Relaxed structures: ScPdCuSn

In ScPdCuSn, every Cu atom was replaced by Zn, Pt or Au. Each began in the structure of ScPdCuSn, and the atoms and the lattice relaxed within its symmetry.

ScPdCuSn (F-43m), relaxed in optB86b-vdW (VASP):
{"group": "F-43m", "cell": {"a": 6.466}, "sites": [["Cu", "4d", 0.25, 0.25, 0.75], ["Pd", "4c", 0.25, 0.25, 0.25], ["Sc", "4a", 0, 0, 0], ["Sn", "4b", 0, 0, 0.5]]}

ScPdCuSn (F-43m), relaxed in r2SCAN+SOC (our DFT code):
{"group": "F-43m", "cell": {"a": 6.463}, "sites": [["Cu", "4d", 0.25, 0.25, 0.75], ["Pd", "4c", 0.25, 0.25, 0.25], ["Sc", "4a", 0, 0, 0], ["Sn", "4b", 0, 0, 0.5]]}

ScPdCuSn (F-43m), relaxed in MS-PBEl (VASP):
{"group": "F-43m", "cell": {"a": 6.471}, "sites": [["Cu", "4d", 0.25, 0.25, 0.75], ["Pd", "4c", 0.25, 0.25, 0.25], ["Sc", "4a", 0, 0, 0], ["Sn", "4b", 0, 0, 0.5]]}

ScPdCuSn (F-43m), relaxed in HSE06 (our DFT code):
{"group": "F-43m", "cell": {"a": 6.479}, "sites": [["Cu", "4d", 0.25, 0.25, 0.75], ["Pd", "4c", 0.25, 0.25, 0.25], ["Sc", "4a", 0, 0, 0], ["Sn", "4b", 0, 0, 0.5]]}

ScPdCuSn (F-43m), relaxed in HSE12s+SOC (our DFT code):
{"group": "F-43m", "cell": {"a": 6.481}, "sites": [["Cu", "4d", 0.25, 0.25, 0.75], ["Pd", "4c", 0.25, 0.25, 0.25], ["Sc", "4a", 0, 0, 0], ["Sn", "4b", 0, 0, 0.5]]}

ScPdZnSn (F-43m), relaxed in PBEsol (our DFT code):
{"group": "F-43m", "cell": {"a": 6.531}, "sites": [["Pd", "4c", 0.25, 0.25, 0.25], ["Sc", "4a", 0, 0, 0], ["Sn", "4b", 0, 0, 0.5], ["Zn", "4d", 0.25, 0.25, 0.75]]}

ScPdZnSn (F-43m), relaxed in optB86b-vdW (VASP):
{"group": "F-43m", "cell": {"a": 6.581}, "sites": [["Pd", "4c", 0.25, 0.25, 0.25], ["Sc", "4a", 0, 0, 0], ["Sn", "4b", 0, 0, 0.5], ["Zn", "4d", 0.25, 0.25, 0.75]]}

ScPdZnSn (F-43m), relaxed in r2SCAN+SOC (our DFT code):
{"group": "F-43m", "cell": {"a": 6.572}, "sites": [["Pd", "4c", 0.25, 0.25, 0.25], ["Sc", "4a", 0, 0, 0], ["Sn", "4b", 0, 0, 0.5], ["Zn", "4d", 0.25, 0.25, 0.75]]}

ScPdZnSn (F-43m), relaxed in MS-PBEl (VASP):
{"group": "F-43m", "cell": {"a": 6.587}, "sites": [["Pd", "4c", 0.25, 0.25, 0.25], ["Sc", "4a", 0, 0, 0], ["Sn", "4b", 0, 0, 0.5], ["Zn", "4d", 0.25, 0.25, 0.75]]}

ScPdZnSn (F-43m), relaxed in HSE06 (our DFT code):
{"group": "F-43m", "cell": {"a": 6.59}, "sites": [["Pd", "4c", 0.25, 0.25, 0.25], ["Sc", "4a", 0, 0, 0], ["Sn", "4b", 0, 0, 0.5], ["Zn", "4d", 0.25, 0.25, 0.75]]}

ScPdZnSn (F-43m), relaxed in HSE12s+SOC (our DFT code):
{"group": "F-43m", "cell": {"a": 6.593}, "sites": [["Pd", "4c", 0.25, 0.25, 0.25], ["Sc", "4a", 0, 0, 0], ["Sn", "4b", 0, 0, 0.5], ["Zn", "4d", 0.25, 0.25, 0.75]]}

ScPdPtSn (F-43m), relaxed in PBEsol (our DFT code):
{"group": "F-43m", "cell": {"a": 6.508}, "sites": [["Pd", "4c", 0.25, 0.25, 0.25], ["Pt", "4d", 0.25, 0.25, 0.75], ["Sc", "4a", 0, 0, 0], ["Sn", "4b", 0, 0, 0.5]]}

ScPdPtSn (F-43m), relaxed in optB86b-vdW (VASP):
{"group": "F-43m", "cell": {"a": 6.55}, "sites": [["Pd", "4c", 0.25, 0.25, 0.25], ["Pt", "4d", 0.25, 0.25, 0.75], ["Sc", "4a", 0, 0, 0], ["Sn", "4b", 0, 0, 0.5]]}

ScPdPtSn (F-43m), relaxed in r2SCAN+SOC (our DFT code):
{"group": "F-43m", "cell": {"a": 6.545}, "sites": [["Pd", "4c", 0.25, 0.25, 0.25], ["Pt", "4d", 0.25, 0.25, 0.75], ["Sc", "4a", 0, 0, 0], ["Sn", "4b", 0, 0, 0.5]]}

ScPdPtSn (F-43m), relaxed in MS-PBEl (VASP):
{"group": "F-43m", "cell": {"a": 6.545}, "sites": [["Pd", "4c", 0.25, 0.25, 0.25], ["Pt", "4d", 0.25, 0.25, 0.75], ["Sc", "4a", 0, 0, 0], ["Sn", "4b", 0, 0, 0.5]]}

ScPdPtSn (F-43m), relaxed in HSE06 (our DFT code):
{"group": "F-43m", "cell": {"a": 6.546}, "sites": [["Pd", "4c", 0.25, 0.25, 0.25], ["Pt", "4d", 0.25, 0.25, 0.75], ["Sc", "4a", 0, 0, 0], ["Sn", "4b", 0, 0, 0.5]]}

ScPdPtSn (F-43m), relaxed in HSE12s+SOC (our DFT code):
{"group": "F-43m", "cell": {"a": 6.537}, "sites": [["Pd", "4c", 0.25, 0.25, 0.25], ["Pt", "4d", 0.25, 0.25, 0.75], ["Sc", "4a", 0, 0, 0], ["Sn", "4b", 0, 0, 0.5]]}

ScPdAuSn (F-43m), unstable to distortion according to a learned potential, relaxed in PBEsol (our DFT code):
{"group": "F-43m", "cell": {"a": 6.608}, "sites": [["Au", "4d", 0.25, 0.25, 0.75], ["Pd", "4c", 0.25, 0.25, 0.25], ["Sc", "4a", 0, 0, 0], ["Sn", "4b", 0, 0, 0.5]]}

ScPdAuSn (F-43m), unstable to distortion according to a learned potential, relaxed in optB86b-vdW (VASP):
{"group": "F-43m", "cell": {"a": 6.654}, "sites": [["Au", "4d", 0.25, 0.25, 0.75], ["Pd", "4c", 0.25, 0.25, 0.25], ["Sc", "4a", 0, 0, 0], ["Sn", "4b", 0, 0, 0.5]]}

ScPdAuSn (F-43m), unstable to distortion according to a learned potential, relaxed in r2SCAN+SOC (our DFT code):
{"group": "F-43m", "cell": {"a": 6.648}, "sites": [["Au", "4d", 0.25, 0.25, 0.75], ["Pd", "4c", 0.25, 0.25, 0.25], ["Sc", "4a", 0, 0, 0], ["Sn", "4b", 0, 0, 0.5]]}

ScPdAuSn (F-43m), unstable to distortion according to a learned potential, relaxed in MS-PBEl (VASP):
{"group": "F-43m", "cell": {"a": 6.65}, "sites": [["Au", "4d", 0.25, 0.25, 0.75], ["Pd", "4c", 0.25, 0.25, 0.25], ["Sc", "4a", 0, 0, 0], ["Sn", "4b", 0, 0, 0.5]]}

ScPdAuSn (F-43m), unstable to distortion according to a learned potential, relaxed in HSE06 (our DFT code):
{"group": "F-43m", "cell": {"a": 6.655}, "sites": [["Au", "4d", 0.25, 0.25, 0.75], ["Pd", "4c", 0.25, 0.25, 0.25], ["Sc", "4a", 0, 0, 0], ["Sn", "4b", 0, 0, 0.5]]}

ScPdAuSn (F-43m), unstable to distortion according to a learned potential, relaxed in HSE12s+SOC (our DFT code):
{"group": "F-43m", "cell": {"a": 6.646}, "sites": [["Au", "4d", 0.25, 0.25, 0.75], ["Pd", "4c", 0.25, 0.25, 0.25], ["Sc", "4a", 0, 0, 0], ["Sn", "4b", 0, 0, 0.5]]}

ScPdAuSn (F-43m), held on the lattice of ScPdCuSn, relaxed in r2SCAN (our DFT code):
{"group": "F-43m", "cell": {"a": 6.465}, "sites": [["Au", "4d", 0.25, 0.25, 0.75], ["Pd", "4c", 0.25, 0.25, 0.25], ["Sc", "4a", 0, 0, 0], ["Sn", "4b", 0, 0, 0.5]]}

ScPdAuSn (F-43m), held on the lattice of ScPdCuSn, relaxed in PBEsol (our DFT code):
{"group": "F-43m", "cell": {"a": 6.42}, "sites": [["Au", "4d", 0.25, 0.25, 0.75], ["Pd", "4c", 0.25, 0.25, 0.25], ["Sc", "4a", 0, 0, 0], ["Sn", "4b", 0, 0, 0.5]]}

ScPdAuSn (F-43m), held on the lattice of ScPdCuSn, relaxed in optB86b-vdW (VASP):
{"group": "F-43m", "cell": {"a": 6.467}, "sites": [["Au", "4d", 0.25, 0.25, 0.75], ["Pd", "4c", 0.25, 0.25, 0.25], ["Sc", "4a", 0, 0, 0], ["Sn", "4b", 0, 0, 0.5]]}

ScPdAuSn (F-43m), held on the lattice of ScPdCuSn, relaxed in r2SCAN+SOC (our DFT code):
{"group": "F-43m", "cell": {"a": 6.463}, "sites": [["Au", "4d", 0.25, 0.25, 0.75], ["Pd", "4c", 0.25, 0.25, 0.25], ["Sc", "4a", 0, 0, 0], ["Sn", "4b", 0, 0, 0.5]]}

ScPdAuSn (F-43m), held on the lattice of ScPdCuSn, relaxed in MS-PBEl (VASP):
{"group": "F-43m", "cell": {"a": 6.471}, "sites": [["Au", "4d", 0.25, 0.25, 0.75], ["Pd", "4c", 0.25, 0.25, 0.25], ["Sc", "4a", 0, 0, 0], ["Sn", "4b", 0, 0, 0.5]]}

ScPdAuSn (F-43m), held on the lattice of ScPdCuSn, relaxed in HSE06 (our DFT code):
{"group": "F-43m", "cell": {"a": 6.479}, "sites": [["Au", "4d", 0.25, 0.25, 0.75], ["Pd", "4c", 0.25, 0.25, 0.25], ["Sc", "4a", 0, 0, 0], ["Sn", "4b", 0, 0, 0.5]]}

ScPdAuSn (F-43m), held on the lattice of ScPdCuSn, relaxed in HSE12s+SOC (our DFT code):
{"group": "F-43m", "cell": {"a": 6.481}, "sites": [["Au", "4d", 0.25, 0.25, 0.75], ["Pd", "4c", 0.25, 0.25, 0.25], ["Sc", "4a", 0, 0, 0], ["Sn", "4b", 0, 0, 0.5]]}
